Relaxed structures: ZnIn2Se4

Biaxial strain was applied to ZnIn2Se4 in the (001) plane. Positive strain is tensile. The atoms and the rest of the lattice relaxed, so that the only stress is the imposed one.

ZnIn2Se4 (I-4), -2% biaxial strain in the (001) plane, relaxed in PBE:
{"group": "I-4", "cell": {"a": 5.693, "c": 11.993}, "sites": [["In", "2b", 0, 0, 0.5], ["In", "2d", 0, 0.5, 0.75], ["Se", "8g", 0.2144, 0.2641, 0.1306], ["Zn", "2a", 0, 0, 0]]}

ZnIn2Se4 (I-4), -1% biaxial strain in the (001) plane, relaxed in PBE:
{"group": "I-4", "cell": {"a": 5.751, "c": 11.882}, "sites": [["In", "2b", 0, 0, 0.5], ["In", "2d", 0, 0.5, 0.75], ["Se", "8g", 0.2163, 0.2626, 0.1305], ["Zn", "2a", 0, 0, 0]]}

ZnIn2Se4 (I-4), +1% biaxial strain in the (001) plane, relaxed in PBE:
{"group": "I-4", "cell": {"a": 5.868, "c": 11.657}, "sites": [["In", "2b", 0, 0, 0.5], ["In", "2d", 0, 0.5, 0.75], ["Se", "8g", 0.2202, 0.2596, 0.1302], ["Zn", "2a", 0, 0, 0]]}

ZnIn2Se4 (I-4), +2% biaxial strain in the (001) plane, relaxed in PBE:
{"group": "I-4", "cell": {"a": 5.926, "c": 11.542}, "sites": [["In", "2b", 0, 0, 0.5], ["In", "2d", 0, 0.5, 0.75], ["Se", "8g", 0.2221, 0.2581, 0.1301], ["Zn", "2a", 0, 0, 0]]}

ZnIn2Se4 (I-4), +2% biaxial strain in the (001) plane, other dimensions held, relaxed in PBE:
{"group": "I-4", "cell": {"a": 5.926, "c": 11.77}, "sites": [["In", "2b", 0, 0, 0.5], ["In", "2d", 0, 0.5, 0.75], ["Se", "8g", 0.2242, 0.2562, 0.1287], ["Zn", "2a", 0, 0, 0]]}
